Relaxed structures: LaRh6Si3Sb

In LaRh6Si3Sb, one Si atom in 9 was replaced by Al, Ge or Pb. All runs used one cell of 33 atoms, in which the atoms and the lattice relaxed.

LaRh6Si3Sb (P-6m2), relaxed in HSE06:
{"group": "P-6m2", "cell": {"a": 7.178, "c": 3.835}, "sites": [["La", "1a", 0, 0, 0], ["Rh", "3j", 0.5386, 0.0773, 0], ["Rh", "3k", 0.1916, 0.3833, 0.5], ["Sb", "1c", "1/3", "2/3", 0], ["Si", "3k", 0.406, 0.203, 0.5]]}

LaRh6Si3Sb (P-6m2), relaxed in HSEsol:
{"group": "P-6m2", "cell": {"a": 7.126, "c": 3.811}, "sites": [["La", "1a", 0, 0, 0], ["Rh", "3j", 0.0771, 0.5386, 0], ["Rh", "3k", 0.3839, 0.1919, 0.5], ["Sb", "1e", "2/3", "1/3", 0], ["Si", "3k", 0.2028, 0.4057, 0.5]]}

Al substituting for Si in LaRh6Si3Sb (P-6m2), 1 in 9, relaxed in r2SCAN:
33
Lattice="-3.5997 6.2462 3.8716 -3.6092 -6.2513 3.8711 7.2092 0.0056 3.8716" pbc="T T T"
La -3.605 -6.245 3.867
Rh -1.379 -3.356 3.886
Sb -3.608 -2.091 3.874
Sb 3.604 -2.08 3.871
La 0.004 -0.002 3.871
Rh -3.596 0.479 3.869
Rh 3.578 0.476 3.929
Rh -2.213 2.875 3.874
Rh 2.217 2.873 3.857
Si -1.406 -4.985 5.805
Al 1.356 -4.95 5.807
Rh -3.607 -3.861 5.809
Rh 3.655 -3.834 5.807
Si 0.006 -2.541 5.809
Rh -5.145 -1.197 5.807
Rh -2.069 -1.197 5.805
Rh 2.06 -1.212 5.821
Rh 5.145 -1.19 5.809
Si -5.004 1.27 5.798
Si -2.197 1.272 5.806
Si 2.193 1.266 5.816
Si 5.01 1.273 5.809
Rh 0.004 2.386 5.806
Si -3.599 3.714 5.799
Si 3.608 3.705 5.816
Rh 1.548 4.998 5.808
Rh -1.52 5.068 5.793
Sb -3.602 -2.081 7.74
La -0.003 -0.006 7.747
Rh -3.627 0.481 7.686
Rh -2.222 2.91 7.686
Rh 2.234 2.878 7.743
Rh 1.37 -3.345 7.8

Al substituting for Si in LaRh6Si3Sb (P-6m2), 1 in 9, relaxed in PBEsol:
33
Lattice="-3.5858 6.2188 3.8436 -3.5925 -6.2225 3.8434 7.1785 0.004 3.8436" pbc="T T T"
Sb -3.592 -2.08 3.846
Sb 3.588 -2.071 3.844
La 0.004 -0.002 3.844
Rh -3.581 0.479 3.841
Rh -2.206 2.862 3.846
Rh 2.208 2.86 3.832
Rh -1.373 -3.342 3.855
Rh 3.56 0.476 3.897
Si -1.406 -4.967 5.764
Al 1.369 -4.939 5.765
Rh -3.59 -3.843 5.766
Rh 3.639 -3.818 5.764
Si 0.007 -2.521 5.766
Rh -5.123 -1.19 5.765
Rh -2.059 -1.191 5.764
Rh 2.052 -1.204 5.778
Rh 5.122 -1.185 5.765
Si -4.992 1.26 5.756
Si -2.178 1.259 5.765
Si 2.173 1.255 5.775
Si 4.999 1.261 5.765
Rh 0.001 2.375 5.766
Si -3.586 3.709 5.756
Si 3.592 3.698 5.775
Rh -1.517 5.044 5.753
Rh 1.54 4.977 5.766
Rh -3.615 0.481 7.634
Rh -2.218 2.898 7.634
Rh 1.362 -3.328 7.74
Sb -3.587 -2.071 7.685
La -7.17 0.001 7.684
La 0 -0.01 7.69
Rh 2.224 2.864 7.687

Al substituting for Si in LaRh6Si3Sb (P-6m2), 1 in 9, relaxed in HSE06:
33
Lattice="-3.5906 6.2296 3.8371 -3.5992 -6.2339 3.8362 7.1903 0.0052 3.8371" pbc="T T T"
Sb 3.594 -2.074 3.837
La 0.003 -0.001 3.837
Rh -3.587 0.475 3.833
Rh -2.204 2.87 3.841
Rh -1.381 -3.344 3.853
Rh 3.566 0.47 3.893
Si -4.992 1.267 5.747
Si -3.591 3.703 5.749
Rh -1.514 5.054 5.742
Si -1.403 -4.97 5.754
Al 1.362 -4.942 5.755
Rh -3.599 -3.847 5.756
Rh 3.648 -3.823 5.755
Si 0.004 -2.533 5.756
Rh -5.13 -1.194 5.755
Rh -2.067 -1.193 5.754
Rh 2.056 -1.21 5.769
Rh 5.128 -1.188 5.756
Si -2.192 1.27 5.756
Si 2.188 1.264 5.762
Si 4.995 1.269 5.755
Rh 0.003 2.383 5.755
Si 3.597 3.695 5.763
Rh 1.544 4.983 5.756
Rh -3.618 0.478 7.616
Rh -2.215 2.907 7.618
Rh -1.394 -3.365 7.657
Rh 1.369 -3.334 7.731
Sb -3.593 -2.073 7.671
Sb 3.59 -2.08 7.676
La -7.18 -0.003 7.673
La 0.004 -0.009 7.674
Rh 2.225 2.873 7.674

Al substituting for Si in LaRh6Si3Sb (P-6m2), 1 in 9, relaxed in HSEsol:
33
Lattice="-3.5653 6.185 3.812 -3.5733 -6.1892 3.8113 7.139 0.0048 3.812" pbc="T T T"
Rh -1.372 -3.32 3.826
Sb -3.574 -2.069 3.815
Sb 3.568 -2.059 3.812
La 0.003 -0.002 3.812
Rh -3.562 0.471 3.809
Rh -2.188 2.85 3.815
Rh 3.541 0.466 3.866
Si -1.393 -4.936 5.717
Al 1.357 -4.909 5.717
Rh -3.573 -3.818 5.719
Rh 3.62 -3.792 5.718
Si 0.005 -2.514 5.718
Rh -5.092 -1.186 5.717
Rh -2.053 -1.186 5.716
Rh 2.045 -1.202 5.732
Rh 5.088 -1.181 5.719
Si -4.958 1.258 5.71
Si -2.174 1.259 5.719
Si 2.171 1.254 5.724
Si 4.962 1.259 5.717
Rh 0.002 2.369 5.717
Si -3.566 3.678 5.711
Si 3.571 3.67 5.726
Rh 1.529 4.946 5.718
Rh -1.502 5.015 5.704
Rh -1.384 -3.34 7.609
Sb -3.568 -2.059 7.62
La -7.129 -0.002 7.622
La 0.003 -0.009 7.624
Rh -3.592 0.473 7.569
Rh -2.199 2.886 7.57
Rh 2.207 2.853 7.624
Rh 1.36 -3.31 7.678

Ge substituting for Si in LaRh6Si3Sb (P-6m2), 1 in 9, relaxed in r2SCAN:
33
Lattice="-3.6095 6.2458 3.8743 -3.6043 -6.2428 3.8742 7.2138 -0.003 3.8743" pbc="T T T"
Rh -1.38 -3.355 3.893
Sb -3.61 -2.078 3.877
Sb 3.605 -2.082 3.874
La -0.002 0.001 3.874
Rh -3.604 0.488 3.875
Rh 3.577 0.483 3.915
Rh -2.224 2.877 3.874
La -3.601 6.241 3.879
Si -1.42 -4.972 5.811
Ge 1.446 -4.997 5.811
Rh -3.611 -3.85 5.81
Rh 3.669 -3.831 5.813
Si -0.008 -2.527 5.812
Rh -5.145 -1.191 5.811
Rh -2.075 -1.19 5.813
Rh 2.064 -1.203 5.816
Rh 5.146 -1.202 5.812
Si -5.01 1.271 5.808
Si -2.194 1.271 5.808
Si 2.195 1.266 5.815
Si 5.016 1.262 5.815
Rh 0.004 2.391 5.811
Si -3.608 3.712 5.808
Si 3.608 3.7 5.815
Rh 1.543 4.984 5.81
Rh -1.536 5.059 5.807
Rh -1.389 -3.37 7.729
Sb -3.61 -2.078 7.745
La 0.009 -0.005 7.743
Rh -3.639 0.49 7.71
Rh -2.24 2.907 7.708
Rh 2.231 2.874 7.749
Rh 1.365 -3.339 7.787

Ge substituting for Si in LaRh6Si3Sb (P-6m2), 1 in 9, relaxed in PBEsol:
33
Lattice="-3.5931 6.2172 3.847 -3.5877 -6.2141 3.8469 7.1808 -0.0031 3.847" pbc="T T T"
Sb 3.589 -2.072 3.847
La -0.001 0.001 3.847
Rh -3.588 0.487 3.847
Rh -2.216 2.863 3.847
Rh -1.372 -3.341 3.861
Sb -3.592 -2.068 3.85
Rh 3.562 0.482 3.883
La -3.584 6.213 3.851
Si -1.42 -4.956 5.77
Ge 1.444 -4.977 5.77
Rh -3.593 -3.833 5.769
Rh 3.647 -3.814 5.772
Si -0.006 -2.507 5.771
Rh -5.122 -1.186 5.77
Rh -2.064 -1.186 5.772
Rh 2.056 -1.196 5.775
Rh 5.122 -1.195 5.77
Si -4.996 1.26 5.766
Si -2.175 1.259 5.768
Si 2.175 1.255 5.774
Si 5.003 1.251 5.773
Rh 0.003 2.379 5.77
Si -3.592 3.706 5.766
Si 3.591 3.694 5.774
Rh -1.53 5.034 5.766
Rh 1.533 4.965 5.769
Rh -1.38 -3.355 7.679
Rh 1.36 -3.326 7.728
Sb -3.593 -2.069 7.691
La 0.008 -0.006 7.69
Rh -3.621 0.488 7.659
Rh -2.23 2.892 7.658
Rh 2.221 2.861 7.694

Ge substituting for Si in LaRh6Si3Sb (P-6m2), 1 in 9, relaxed in HSE06:
33
Lattice="-3.5954 6.2258 3.8426 -3.5939 -6.2249 3.8426 7.1894 -0.0009 3.8426" pbc="T T T"
Sb -3.597 -2.072 3.846
Sb 3.593 -2.075 3.843
La 0 0 3.843
Rh -3.591 0.48 3.844
Rh -2.211 2.87 3.841
La -3.587 6.219 3.848
Rh -1.379 -3.342 3.862
Rh 3.567 0.476 3.882
Si -1.416 -4.958 5.763
Ge 1.432 -4.977 5.764
Rh -3.6 -3.837 5.762
Rh 3.65 -3.816 5.767
Si -0.009 -2.519 5.765
Rh -5.126 -1.191 5.764
Rh -2.071 -1.189 5.766
Rh 2.06 -1.201 5.769
Rh 5.125 -1.198 5.765
Si -4.996 1.266 5.761
Si -2.185 1.266 5.759
Si 2.189 1.262 5.767
Si 5 1.259 5.769
Rh 0.005 2.386 5.763
Si -3.594 3.699 5.761
Si 3.595 3.693 5.767
Rh -1.526 5.042 5.759
Rh 1.534 4.972 5.761
Rh -3.625 0.481 7.648
Rh -2.224 2.898 7.646
Rh -1.389 -3.36 7.666
Rh 1.366 -3.327 7.723
Sb -3.598 -2.074 7.681
La 0.01 -0.004 7.68
Rh 2.22 2.868 7.685

Ge substituting for Si in LaRh6Si3Sb (P-6m2), 1 in 9, relaxed in HSEsol:
33
Lattice="-3.5696 6.1809 3.8173 -3.568 -6.1799 3.8173 7.1376 -0.0009 3.8173" pbc="T T T"
Rh -1.37 -3.318 3.834
Sb -3.571 -2.057 3.822
Sb 3.567 -2.06 3.817
La 0 0 3.817
Rh -3.566 0.476 3.819
Rh -2.195 2.85 3.816
La -3.563 6.175 3.822
Rh 3.543 0.472 3.853
Si -1.406 -4.924 5.725
Ge 1.423 -4.941 5.726
Rh -3.573 -3.808 5.724
Rh 3.621 -3.785 5.729
Si -0.007 -2.5 5.727
Rh -5.088 -1.182 5.726
Rh -2.057 -1.182 5.728
Rh 2.049 -1.192 5.731
Rh 5.085 -1.191 5.727
Si 4.966 1.249 5.73
Si -4.961 1.257 5.724
Si -2.168 1.256 5.722
Si 2.171 1.252 5.729
Rh 0.004 2.373 5.725
Si -3.569 3.674 5.723
Si 3.569 3.667 5.728
Rh 1.519 4.937 5.723
Rh -1.513 5.003 5.721
Rh -1.379 -3.335 7.618
Sb -3.572 -2.059 7.63
La 0.009 -0.003 7.63
Rh -3.597 0.477 7.6
Rh 2.202 2.848 7.635
Rh -2.207 2.877 7.599
Rh 1.358 -3.304 7.669

Pb substituting for Si in LaRh6Si3Sb (P-6m2), 1 in 9, relaxed in r2SCAN:
33
Lattice="-3.6517 6.2818 3.916 -3.6113 -6.2549 3.9102 7.266 -0.0215 3.916" pbc="T T T"
Sb 3.635 -2.096 3.914
La -0.015 0.011 3.914
Rh -3.616 0.492 3.902
Rh -2.232 2.889 3.926
La -3.574 6.254 3.945
Rh -1.386 -3.338 3.982
Rh 3.519 0.471 4.077
Si -5.021 1.28 5.828
Si -1.472 -4.964 5.875
Pb 1.493 -5.03 5.869
Rh -3.645 -3.832 5.869
Rh 3.869 -3.804 5.868
Si -0.046 -2.495 5.863
Rh -5.166 -1.185 5.869
Rh -2.114 -1.178 5.869
Rh 2.059 -1.242 5.885
Rh 5.196 -1.22 5.865
Si 5.054 1.248 5.884
Si -2.204 1.284 5.86
Si 2.188 1.27 5.894
Rh 0.005 2.395 5.879
Si 3.649 3.691 5.916
Si -3.655 3.756 5.85
Rh 1.579 4.836 5.877
Rh -1.544 5.124 5.859
Rh -3.734 0.516 7.678
Rh -2.298 3.002 7.667
Rh -1.411 -3.382 7.756
Sb -3.629 -2.06 7.832
Sb 3.626 -2.1 7.822
La 0.066 -0.05 7.799
Rh 2.267 2.867 7.83
Rh 1.343 -3.297 7.977

Pb substituting for Si in LaRh6Si3Sb (P-6m2), 1 in 9, relaxed in PBEsol:
33
Lattice="-3.636 6.2529 3.8846 -3.5944 -6.2257 3.8794 7.2332 -0.0224 3.8846" pbc="T T T"
Rh -1.379 -3.326 3.938
Sb 3.617 -2.086 3.883
La -0.015 0.011 3.883
Rh -3.601 0.493 3.871
Rh -2.226 2.875 3.895
La -3.556 6.226 3.913
Rh 3.502 0.47 4.03
Si -1.461 -4.953 5.829
Pb 1.496 -5.012 5.823
Rh -3.623 -3.818 5.82
Rh 3.842 -3.784 5.822
Si -0.034 -2.481 5.816
Rh -5.145 -1.178 5.823
Rh -2.098 -1.176 5.825
Rh 2.057 -1.229 5.838
Rh 5.17 -1.211 5.817
Si 5.041 1.239 5.832
Si -5.008 1.273 5.784
Si -2.186 1.271 5.818
Si 2.168 1.26 5.847
Rh 0 2.384 5.834
Si -3.642 3.748 5.803
Rh 1.563 4.821 5.829
Rh -1.541 5.089 5.813
Si 3.628 3.682 5.867
Rh -3.72 0.511 7.63
Rh -2.29 2.988 7.62
Rh -1.402 -3.365 7.707
La 0.065 -0.052 7.738
Sb -3.614 -2.055 7.767
Sb 3.613 -2.088 7.762
Rh 2.253 2.855 7.767
Rh 1.338 -3.278 7.9

Pb substituting for Si in LaRh6Si3Sb (P-6m2), 1 in 9, relaxed in HSE06:
33
Lattice="-3.6302 6.2609 3.8831 -3.6036 -6.2417 3.8768 7.2372 -0.0134 3.8831" pbc="T T T"
Sb 3.621 -2.088 3.881
La -0.011 0.009 3.881
Rh -3.601 0.483 3.873
Rh -2.216 2.881 3.889
La -3.555 6.228 3.913
Rh -1.386 -3.327 3.95
Rh 3.511 0.464 4.037
Si -1.472 -4.953 5.823
Pb 1.47 -5.007 5.819
Rh -3.635 -3.823 5.818
Rh 3.834 -3.788 5.822
Si -0.048 -2.486 5.816
Rh -5.146 -1.188 5.819
Rh -2.108 -1.179 5.821
Rh 2.053 -1.242 5.837
Rh 5.17 -1.213 5.817
Si 5.033 1.248 5.836
Si -5.006 1.275 5.785
Si -2.192 1.282 5.809
Si 2.187 1.268 5.842
Rh 0.008 2.393 5.829
Si -3.633 3.737 5.803
Rh 1.57 4.838 5.823
Rh -1.526 5.107 5.808
Si 3.632 3.689 5.86
Rh -3.713 0.501 7.616
Rh -2.274 2.992 7.608
Rh -1.413 -3.375 7.689
La 0.068 -0.045 7.732
Sb -3.618 -2.062 7.763
Sb 3.612 -2.087 7.759
Rh 2.256 2.865 7.764
Rh 1.345 -3.286 7.906

Pb substituting for Si in LaRh6Si3Sb (P-6m2), 1 in 9, relaxed in HSEsol:
33
Lattice="-3.6035 6.2147 3.8564 -3.5773 -6.196 3.8508 7.1838 -0.0134 3.8564" pbc="T T T"
Rh -3.576 0.48 3.848
Rh -1.376 -3.303 3.916
Sb 3.594 -2.072 3.855
La -0.011 0.009 3.855
Rh -2.201 2.86 3.862
La -3.53 6.183 3.885
Rh 3.486 0.46 4
Si -4.971 1.265 5.748
Pb 1.464 -4.974 5.78
Si -1.457 -4.921 5.784
Rh -3.606 -3.792 5.778
Rh 3.801 -3.757 5.782
Si -0.042 -2.47 5.776
Rh -5.104 -1.181 5.78
Rh -2.094 -1.174 5.782
Rh 2.046 -1.23 5.796
Rh 5.127 -1.204 5.776
Si 4.998 1.239 5.794
Si -2.176 1.27 5.772
Si 2.169 1.259 5.801
Rh 0.005 2.38 5.789
Si -3.607 3.71 5.764
Si 3.604 3.663 5.818
Rh 1.552 4.804 5.783
Rh -1.513 5.061 5.77
Rh -1.403 -3.349 7.644
Rh -3.687 0.495 7.573
Rh -2.257 2.969 7.566
Sb 3.586 -2.071 7.706
Sb -3.592 -2.048 7.71
La 0.066 -0.044 7.681
Rh 2.236 2.846 7.711
Rh 1.337 -3.26 7.843
